Trigonal Al3InS4F4 from first principles

Al3InS4F4 was modelled from GaSF (P3m1) by replacing 75% of the Ga by Al in an ordered pattern, then replacing Ga by In.

The geometry is from HSE06+D3 (VASP, 520 eV cutoff) under symmetry constraints. Single-point runs followed with r2SCAN+rVV10 (VASP). Values from r2SCAN+D3(BJ) (our DFT code) and the machine-learned potential SevenNet-0+D3(BJ) follow a separate relaxation.

Computing times, on virtual CPUs of a shared AMD EPYC server
Method | k-points | One run
HSE06+D3 (VASP) | 3×2×2 | not given
r2SCAN+D3(BJ) (our DFT code) | 5×4×4 | 39 s on 1 CPU
r2SCAN+rVV10 (VASP) | 5×4×4 | not given
HSEsol (our DFT code) | 3×2×2 | 44 s on 1 CPU
HSE06+BSE (VASP) | 5×4×4 | not given
SevenNet-0+D3(BJ) | n/a | under 1 s on 1 CPU
One run is the wall time to compute the 12-atom cell from scratch, at fixed geometry with those k-points, plus any analysis of its bands, orbitals and charges, which differs between methods. Semilocal runs correct the energies, forces and stresses of HSE06+D3 (VASP) and HSEsol (our DFT code) for a coarse k-mesh, and a single run's time leaves them out. The time of a method with +BSE in its name includes its semilocal bands and screening, but not the run whose gap it borrows.

The formation energy's elemental references include the S8 molecule. HSE06+D3 (VASP): In tests on layered crystals, this functional mostly had a layer's own lattice within 1%, but put the layers 2 to 3% too far apart. The HSE06+D3 k-mesh is coarse, which can put its gap about 0.05 eV off.

Property | HSE06+D3 | r2SCAN+D3(BJ) | SevenNet-0+D3(BJ) | r2SCAN+rVV10
Band gap (eV) | 4.68 | 3.73 | n/a | 3.83
Formation energy (eV/atom) | n/a | −2.057 | −1.783 | n/a
Volume per atom (Å³) | 20.08 | 19.64 | 21.02 | n/a
Bulk modulus (GPa) | 38 | 37 | 27 | n/a
Harmonic-mean electron mass (m_e) | 0.342 | 0.350 | n/a | 0.356
Harmonic-mean hole mass (m_e) | 2.20 | 2.15 | n/a | 2.16

In HSE06+D3 the gap is indirect. Excitons were added by the Bethe-Salpeter equation (HSE06+BSE, in VASP), on PBEsol bands moved rigidly to the gap of HSE06+D3. In tests, such excitons' binding energies lay up to 35% above those of published calculations. The ions are held still. In a polar crystal their screening weakens the real binding, at times severalfold if it is well under 1 eV. The equation's k-mesh and limited bands can put its refractive index 5% off, or 10% near the absorption edge. HSE06's gap is often 1 to 3 eV too narrow in a wide-gap crystal, and about 1 eV in a thin film, which puts the excitons too low by as much, and an index up to 15% too high. In HSE06+BSE, the lowest direct exciton's binding energy is 0.62 eV, the lowest bright exciton's energy is 4.30 eV and the mean refractive index at 589 nm is 2.08. The binding energy counts from the smallest direct gap, and that exciton is bright.

At 0 K, rVV10 in our DFT code finds no imaginary vibration at the zone centre.

{"space_group": "P3m1 (No. 156)", "abc_angstrom": [7.423, 7.423, 5.05], "angles": [90, 90, 120], "sites": [["F", "3d", 0.0031, 0.5015, 0.3264], ["F", "1a", 0, 0, 0.3809], ["S", "3d", 0.3543, 0.1772, 0.8154], ["S", "1b", 0.3333, 0.6667, 0.8327], ["Al", "3d", 0.5007, 0.0014, 0.999], ["In", "1a", 0, 0, 0.9885]]}

Al has 1 F at 1.65 and 3 S at 2.27 to 2.31 Å; In has 1 F at 1.98 and 3 S at 2.44 Å.